Computed properties of Ga2AlAs3 (Cm)

Ga2AlAs3 was derived from Ga2AlAs3 (Imm2; itself made from GaAs by substitution) by rearranging the Al and Ga atoms into a pattern of space group Cm.

Method
The geometry is from PBEsol (VASP, 450 eV cutoff) under symmetry constraints. Single-point runs followed with the hybrid HSE06@PBE (GPAW). Values from the machine-learned potential PET-OMAD-S follow a separate relaxation.

Computing times, on virtual CPUs of a shared server
Method | k-points | One run
PBEsol (VASP) | 4×4×4 | not given
r2SCAN (GPAW) | 4×4×4 | 2.5 min on 2 CPUs
HSE06@PBE (GPAW) | 2×2×2 | 65 s on 2 CPUs
PET-OMAD-S | n/a | under 1 s on 1 CPU
One run is the wall time to compute the 12-atom cell from scratch, at fixed geometry with those k-points, plus any analysis of its bands, orbitals and charges, which differs between methods.

Structure
data_Ga2AlAs3
_symmetry_space_group_name_H-M 'Cm'
_symmetry_Int_Tables_number 8
_cell_length_a 6.942
_cell_length_b 12.025
_cell_length_c 6.942
_cell_angle_alpha 90
_cell_angle_beta 109.46
_cell_angle_gamma 90
loop_
_atom_site_label
_atom_site_fract_x
_atom_site_fract_y
_atom_site_fract_z
Al1 0.1671 0.1667 0.5001
Ga1 0.1671 0.3335 0.9993
Ga2 0.6671 0 0.4998
Ga3 0.1665 0 0.9993
As1 0.0421 0.3336 0.6246
As2 0.042 0.1668 0.1246
As3 0.5419 0 0.1248
As4 0.0416 0 0.6245

Properties
Method | Band gap (eV) | Formation energy (eV/atom) | Volume per atom (Å³) | Bulk modulus (GPa)
PBEsol | 0.74 | −0.351 | 22.77 | n/a
HSE06@PBE | 1.57 | n/a | n/a | n/a
PET-OMAD-S | n/a | −0.348 | 22.80 | 65

In PBEsol the gap is direct in this ordered cell; the valence edge is mainly As p; the conduction edge is mainly Ga s and As s.

Experiment
The measured band gap is 1.853 eV at 293 K (Papatryfonos et al., 2021; on samples of about this composition whose sites are disordered), while HSE06@PBE gives 1.57 eV.

Stability
At 0 K, PET-OMAD-S finds no imaginary vibration at the zone centre.